Relaxed structures: ReNi2

In ReNi2, every Ni atom was replaced by Pd or Pt. Each began in the structure of ReNi2, and the atoms and the lattice relaxed within its symmetry.

ReNi2 (Cmcm), relaxed in optB86b-vdW (VASP):
{"group": "Cmcm", "cell": {"a": 7.624, "b": 4.443, "c": 4.214}, "sites": [["Ni", "8g", 0.1701, 0.335, 0.75], ["Re", "4c", 0, 0.1703, 0.25]]}

ReNi2 (Cmcm), relaxed in r2SCAN-L (VASP):
{"group": "Cmcm", "cell": {"a": 7.635, "b": 4.452, "c": 4.223}, "sites": [["Ni", "8g", 0.1701, 0.3362, 0.75], ["Re", "4c", 0, 0.1688, 0.25]]}

ReNi2 (Cmcm), relaxed in r2SCAN+SOC (our DFT code):
{"group": "Cmcm", "cell": {"a": 7.59, "b": 4.425, "c": 4.203}, "sites": [["Ni", "8g", 0.1701, 0.3353, 0.75], ["Re", "4c", 0, 0.171, 0.25]]}

RePd2 (Cmcm), relaxed in r2SCAN (our DFT code):
{"group": "Cmcm", "cell": {"a": 8.134, "b": 4.823, "c": 4.465}, "sites": [["Pd", "8g", 0.1667, 0.3382, 0.75], ["Re", "4c", 0, 0.1437, 0.25]]}

RePd2 (Cmcm), relaxed in PBEsol (our DFT code):
{"group": "Cmcm", "cell": {"a": 8.107, "b": 4.778, "c": 4.444}, "sites": [["Pd", "8g", 0.1662, 0.3361, 0.75], ["Re", "4c", 0, 0.1489, 0.25]]}

RePd2 (Cmcm), relaxed in r2SCAN+SOC (our DFT code):
{"group": "Cmcm", "cell": {"a": 8.142, "b": 4.822, "c": 4.464}, "sites": [["Pd", "8g", 0.1666, 0.3382, 0.75], ["Re", "4c", 0, 0.1449, 0.25]]}

RePd2 (Cmcm), relaxed in HSE06 (our DFT code):
{"group": "Cmcm", "cell": {"a": 8.076, "b": 4.814, "c": 4.458}, "sites": [["Pd", "8g", 0.1671, 0.3387, 0.75], ["Re", "4c", 0, 0.1417, 0.25]]}

RePd2 (Cmcm), relaxed in HISS (our DFT code):
{"group": "Cmcm", "cell": {"a": 8.032, "b": 4.813, "c": 4.448}, "sites": [["Pd", "8g", 0.1675, 0.3402, 0.75], ["Re", "4c", 0, 0.1391, 0.25]]}

RePt2 (Cmcm), relaxed in r2SCAN (our DFT code):
{"group": "Cmcm", "cell": {"a": 8.252, "b": 4.789, "c": 4.53}, "sites": [["Pt", "8g", 0.1625, 0.3243, 0.75], ["Re", "4c", 0, 0.1629, 0.25]]}

RePt2 (Cmcm), relaxed in PBEsol (our DFT code):
{"group": "Cmcm", "cell": {"a": 8.217, "b": 4.768, "c": 4.509}, "sites": [["Pt", "8g", 0.1627, 0.3248, 0.75], ["Re", "4c", 0, 0.164, 0.25]]}

RePt2 (Cmcm), relaxed in optB86b-vdW (VASP):
{"group": "Cmcm", "cell": {"a": 8.276, "b": 4.801, "c": 4.538}, "sites": [["Pt", "8g", 0.1627, 0.3248, 0.75], ["Re", "4c", 0, 0.1633, 0.25]]}

RePt2 (Cmcm), relaxed in r2SCAN-L (VASP):
{"group": "Cmcm", "cell": {"a": 8.313, "b": 4.824, "c": 4.554}, "sites": [["Pt", "8g", 0.1626, 0.3249, 0.75], ["Re", "4c", 0, 0.1613, 0.25]]}

RePt2 (Cmcm), relaxed in r2SCAN+SOC (our DFT code):
{"group": "Cmcm", "cell": {"a": 8.25, "b": 4.789, "c": 4.527}, "sites": [["Pt", "8g", 0.1627, 0.3247, 0.75], ["Re", "4c", 0, 0.1629, 0.25]]}

RePt2 (Cmcm), relaxed in HSE06 (our DFT code):
{"group": "Cmcm", "cell": {"a": 8.206, "b": 4.765, "c": 4.523}, "sites": [["Pt", "8g", 0.1628, 0.3244, 0.75], ["Re", "4c", 0, 0.1612, 0.25]]}

RePt2 (Cmcm), relaxed in HISS (our DFT code):
{"group": "Cmcm", "cell": {"a": 8.17, "b": 4.747, "c": 4.511}, "sites": [["Pt", "8g", 0.1629, 0.3246, 0.75], ["Re", "4c", 0, 0.1601, 0.25]]}

RePd2 (Cmcm), held on the lattice of ReNi2, relaxed in r2SCAN (our DFT code):
{"group": "Cmcm", "cell": {"a": 7.583, "b": 4.425, "c": 4.205}, "sites": [["Pd", "8g", 0.1669, 0.3363, 0.75], ["Re", "4c", 0, 0.1592, 0.25]]}

RePd2 (Cmcm), held on the lattice of ReNi2, relaxed in PBEsol (our DFT code):
{"group": "Cmcm", "cell": {"a": 7.578, "b": 4.412, "c": 4.188}, "sites": [["Pd", "8g", 0.1667, 0.3347, 0.75], ["Re", "4c", 0, 0.1614, 0.25]]}

RePd2 (Cmcm), held on the lattice of ReNi2, relaxed in r2SCAN+SOC (our DFT code):
{"group": "Cmcm", "cell": {"a": 7.59, "b": 4.425, "c": 4.203}, "sites": [["Pd", "8g", 0.1669, 0.3363, 0.75], ["Re", "4c", 0, 0.1595, 0.25]]}

RePd2 (Cmcm), held on the lattice of ReNi2, relaxed in HSE06 (our DFT code):
{"group": "Cmcm", "cell": {"a": 7.522, "b": 4.408, "c": 4.218}, "sites": [["Pd", "8g", 0.167, 0.3372, 0.75], ["Re", "4c", 0, 0.1576, 0.25]]}

RePd2 (Cmcm), held on the lattice of ReNi2, relaxed in HISS (our DFT code):
{"group": "Cmcm", "cell": {"a": 7.466, "b": 4.392, "c": 4.205}, "sites": [["Pd", "8g", 0.1672, 0.3382, 0.75], ["Re", "4c", 0, 0.1565, 0.25]]}
